Relaxed structures: CdZn4Se5

Shear strain was applied to CdZn4Se5 between [110] and [001]. The strain is the decrease of the right angle between them, in hundredths of a radian. Indices refer to the conventional cell of the ordered crystal (I-4m2). On the cubic axes of the simpler crystal in which Zn and Cd aren't told apart, [001] is of the type <100> and [110] is of the type <100>. Only the atoms relaxed in the strained cells.

CdZn4Se5 (I-4m2), +0.75% shear strain between [110] and [001], relaxed in PBE (VASP):
{"group": "C2", "cell": {"a": 5.815, "b": 5.815, "c": 14.908, "beta": 100.82}, "sites": [["Cd", "2a", 0, 0.4984, 0], ["Se", "2b", 0, 0.7507, 0.5], ["Se", "4c", 0.0959, 0.2504, 0.6926], ["Se", "4c", 0.1915, 0.7509, 0.8848], ["Zn", "4c", 0.1065, 0.9997, 0.2109], ["Zn", "4c", 0.2017, 0.4995, 0.4037]]}

CdZn4Se5 (I-4m2), +1.5% shear strain between [110] and [001], relaxed in PBE (VASP):
{"group": "C2", "cell": {"a": 5.815, "b": 5.815, "c": 14.887, "beta": 100.4}, "sites": [["Cd", "2a", 0, 0.4966, 0], ["Se", "2b", 0, 0.7513, 0.5], ["Se", "4c", 0.0957, 0.251, 0.6926], ["Se", "4c", 0.1908, 0.7516, 0.8848], ["Zn", "4c", 0.1071, 0.9994, 0.2109], ["Zn", "4c", 0.2018, 0.499, 0.4037]]}

CdZn4Se5 (I-4m2), +2.25% shear strain between [110] and [001], relaxed in PBE (VASP):
{"group": "C2", "cell": {"a": 5.815, "b": 5.815, "c": 14.866, "beta": 99.99}, "sites": [["Cd", "2a", 0, 0.4948, 0], ["Se", "2b", 0, 0.7519, 0.5], ["Se", "4c", 0.0954, 0.2516, 0.6927], ["Se", "4c", 0.19, 0.7523, 0.8848], ["Zn", "4c", 0.1077, 0.9992, 0.2109], ["Zn", "4c", 0.202, 0.4986, 0.4037]]}
